Computed properties of TiMoFe2As4 (Pm)

TiMoFe2As4 was modelled from CrFeAs2 (Pmn21) by replacing 50% of the Cr by Mo in an ordered pattern, then replacing Cr by Ti.

We optimised the atoms and lattice with plane-wave r2SCAN, keeping the symmetry. For comparison we relaxed it with the hybrid HSE06, PBEsol and the machine-learned potential PET-OMat-S.

Computing times, on virtual CPUs of a shared AMD EPYC server
Method | k-points | One run
r2SCAN | 11×7×6 | 2.8 min on 2 CPUs
PBEsol | 11×7×6 | 3.2 min on 1 CPU
HISS | 9×6×5 | 3.1 min on 12 CPUs
HSE06 | 9×6×5 | 2.1 min on 12 CPUs
PET-OMat-S | n/a | under 1 s on 1 CPU
PBEsol+DMFT (w2dynamics) | 10×6×6 | not given
One run is the wall time to compute the 8-atom cell from scratch, at fixed geometry with those k-points, plus any analysis of its bands, orbitals and charges, which differs between methods. DMFT's k-points and times are for primitive cells, which can have fewer atoms, and one run covers its bands and all the iterations of its loop.

r2SCAN tends to overstate a metal's moments. HSE06 tends to make a metal's bands too wide and its moments too large, so a GGA is often nearer to measurement. The density of states is a broadened average over interpolated bands, and can be 20% or more from the value at the Fermi level itself. Bulk TiMoFe2As4 was computed with parallel spins. At its relaxed geometry under PBEsol, the lower of two antiparallel starts ends about 25 meV per magnetic atom higher, and no other order was tried. That test may not hold for r2SCAN, which finds much larger moments.

Monoclinic, Pm (No. 6), with a = 5.870 Å, b = 3.440 Å, c = 6.308 Å, β = 90.3°
Mo 1a (0.246, 0, 0.993)
Ti 1b (0.762, 1/2, 0.495)
Fe 1a (0.744, 0, 0.113), 1b (0.248, 1/2, 0.620)
As 1a (0.057, 0, 0.373), 1b (0.943, 1/2, 0.887), 1a (0.537, 0, 0.714), 1b (0.464, 1/2, 0.219)

At 0 K, PET-OMat-S finds no imaginary vibration in a supercell of 16 atoms.

Property | r2SCAN | HSE06 | PBEsol | PET-OMat-S
Formation energy (eV/atom) | −0.357 | −0.396 | −0.374 | −0.316
Spin moment per atom (μB) | 0.69 | 0.75 | 0.46 | n/a
Volume per atom (Å³) | 15.92 | 16.12 | 14.96 | 15.64
Bulk modulus (GPa) | n/a | n/a | n/a | 119
Density of states at E_F (states/eV per atom) | 0.41 | 0.17 | 0.81 | n/a

It has no band gap in r2SCAN, and the states at the Fermi level are mainly Fe d, Ti d and Mo d. It has none in HISS or HSE06 either. Dynamical mean-field theory (PBEsol+DMFT in w2dynamics; U = 6.6 eV and J = 0.82 eV on Fe d; U = 3.2 eV and J = 0.53 eV on Mo d; U = 3.7 eV and J = 0.57 eV on Ti d; a static U of 2 eV on As p) describes the paramagnet at 600 K. Such results depend on U and J, and some true Mott insulators stay metals. The paramagnet is a bad metal, in which d electrons of Fe scatter too strongly to form quasiparticles, so it has no mass enhancement. It has unscreened d moments of up to 1.7 μB.